Relaxed structures: K6MgO4

One point defect at a time was put into K6MgO4: K-on-Mg antisite; Li interstitial. The perfect cell has 44 atoms. Its lattice was held, and the atoms relaxed.

K6MgO4 (P63mc), relaxed in r2SCAN (VASP):
{"group": "P6_3mc", "cell": {"a": 8.453, "c": 6.581}, "sites": [["K", "6c", 0.0708, 0.5354, 0.3208], ["K", "6c", 0.1443, 0.2887, 0.9994], ["Mg", "2b", "1/3", "2/3", 0.7157], ["O", "2b", "1/3", "2/3", 0.0201], ["O", "6c", 0.2017, 0.4035, 0.6164]]}

K6MgO4 (P63mc), relaxed in PBEsol (Quantum ESPRESSO):
{"group": "P6_3mc", "cell": {"a": 8.424, "c": 6.529}, "sites": [["K", "6c", 0.0722, 0.5361, 0.3219], ["K", "6c", 0.1441, 0.2882, 0.9973], ["Mg", "2b", "1/3", "2/3", 0.7169], ["O", "2b", "1/3", "2/3", 0.0244], ["O", "6c", 0.2009, 0.4017, 0.6157]]}

A neutral K-on-Mg antisite in K6MgO4 (P63mc), 44-atom cell, spin-polarized, relaxed in r2SCAN (VASP):
{"group": "P3m1", "cell": {"a": 8.453, "c": 13.161}, "sites": [["K", "1a", 0, 0, 0.1056], ["K", "3d", 0.0457, 0.5228, 0.5015], ["K", "3d", 0.0457, 0.5229, 0.9916], ["K", "3d", 0.1902, 0.3804, 0.7515], ["K", "3d", 0.1918, 0.3837, 0.2509], ["K", "3d", 0.2673, 0.1336, 0.4174], ["K", "3d", 0.2677, 0.1339, 0.9084], ["K", "3d", 0.4046, 0.2023, 0.6594], ["K", "3d", 0.4072, 0.2036, 0.1597], ["Mg", "1a", 0, 0, 0.612], ["Mg", "1c", "2/3", "1/3", 0.3578], ["Mg", "1c", "2/3", "1/3", 0.854], ["O", "1a", 0, 0, 0.2894], ["O", "1a", 0, 0, 0.7648], ["O", "1c", "2/3", "1/3", 0.0073], ["O", "1c", "2/3", "1/3", 0.5095], ["O", "3d", 0.1321, 0.2643, 0.563], ["O", "3d", 0.1567, 0.3135, 0.0495], ["O", "3d", 0.5354, 0.0708, 0.3076], ["O", "3d", 0.5364, 0.0728, 0.8033]]}

A neutral K-on-Mg antisite in K6MgO4 (P63mc), 44-atom cell, spin-polarized, relaxed in PBEsol (Quantum ESPRESSO):
{"group": "P3m1", "cell": {"a": 8.424, "c": 13.058}, "sites": [["K", "1a", 0, 0, 0.106], ["K", "3d", 0.0458, 0.5229, 0.5004], ["K", "3d", 0.0482, 0.5241, 0.9916], ["K", "3d", 0.19, 0.38, 0.751], ["K", "3d", 0.1919, 0.3838, 0.249], ["K", "3d", 0.2651, 0.1326, 0.4171], ["K", "3d", 0.2662, 0.1331, 0.9099], ["K", "3d", 0.4056, 0.2028, 0.6601], ["K", "3d", 0.4082, 0.2041, 0.1599], ["Mg", "1a", 0, 0, 0.6123], ["Mg", "1c", "2/3", "1/3", 0.3583], ["Mg", "1c", "2/3", "1/3", 0.8552], ["O", "1a", 0, 0, 0.29], ["O", "1a", 0, 0, 0.7666], ["O", "1c", "2/3", "1/3", 0.0098], ["O", "1c", "2/3", "1/3", 0.5116], ["O", "3d", 0.133, 0.266, 0.5626], ["O", "3d", 0.1567, 0.3133, 0.0487], ["O", "3d", 0.5345, 0.0691, 0.3072], ["O", "3d", 0.5357, 0.0713, 0.803]]}

A neutral Li interstitial in K6MgO4 (P63mc), 44-atom cell, relaxed in r2SCAN (VASP):
45
Lattice="8.4534 0 0 -4.2267 7.3209 0 0 0 13.161" pbc="T T T"
K 2.359 6.21 0.007
O -0.098 4.697 0.069
O 2.52 1.432 0.734
O 4.212 4.251 0.707
O 5.804 1.286 0.821
Mg 4.181 2.368 1.348
K -0.414 6.53 1.871
K 1.605 3.946 2.004
K -1.695 3.621 2.176
Li 5.576 0.71 2.598
K 4.221 5.33 3.095
K 1.892 1.067 3.286
O 4.497 2.194 3.341
O 1.543 6.218 3.747
O -1.722 5.793 4.015
O 0.22 3.101 4.11
K 7.131 1.087 4.476
Mg 0.049 5.03 4.632
K 2.661 3.419 5.347
K 4.2 0.525 5.419
K 5.866 3.623 5.381
O 0.105 5.076 6.644
K -2.401 6.379 6.591
K 2.442 6.272 6.693
K 0.142 2.385 6.768
O 5.968 1.576 7.189
O 2.62 1.571 7.302
O 4.252 4.411 7.344
Mg 4.291 2.482 7.953
K -1.663 3.995 8.657
K 1.768 3.979 8.735
K 0.016 6.852 8.7
K 1.828 1.057 9.792
K 6.695 1.051 9.766
K 4.267 5.224 9.904
O 4.296 2.419 9.957
O 0.017 2.938 10.518
O -1.643 5.83 10.579
O 1.651 5.827 10.637
Mg -0.014 4.825 11.242
K 4.214 0.468 11.902
K 2.545 3.349 11.929
K 5.94 3.291 11.973
K -2.55 6.189 12.994
K -0.009 1.97 13.114

A neutral Li interstitial in K6MgO4 (P63mc), 44-atom cell, relaxed in PBEsol (Quantum ESPRESSO):
45
Lattice="8.4243 0 0 -4.2121 7.2956 0 0 0 13.0579" pbc="T T T"
O -0.11 4.672 0.096
O 2.497 1.418 0.725
O 4.185 4.254 0.696
O 5.79 1.285 0.8
Mg 4.16 2.364 1.344
K -0.422 6.5 1.866
K 1.589 3.946 1.994
K -1.688 3.597 2.17
Li 5.568 0.704 2.574
K 4.208 5.345 3.047
K 1.882 1.063 3.248
O 4.489 2.184 3.337
O 1.544 6.211 3.713
O -1.73 5.768 3.983
O 0.232 3.074 4.08
K 7.116 1.092 4.447
Mg 0.051 5.008 4.605
K 2.659 3.388 5.308
K 5.827 3.612 5.341
K 4.202 0.529 5.378
K -2.391 6.362 6.524
O 0.112 5.055 6.622
K 2.438 6.242 6.632
K 0.149 2.378 6.712
O 5.968 1.567 7.124
O 2.604 1.554 7.238
O 4.237 4.406 7.281
Mg 4.278 2.47 7.895
K -1.648 3.985 8.594
K 0.016 6.814 8.643
K 1.756 3.97 8.678
K 1.816 1.052 9.698
K 6.674 1.051 9.679
K 4.256 5.212 9.807
O 4.281 2.408 9.903
O 0.017 2.913 10.429
O -1.65 5.816 10.489
O 1.653 5.811 10.551
Mg -0.018 4.805 11.163
K 4.192 0.474 11.813
K 2.548 3.336 11.841
K 5.907 3.273 11.892
K -2.546 6.164 12.878
K -0.002 1.964 12.997
K 2.351 6.203 13.049
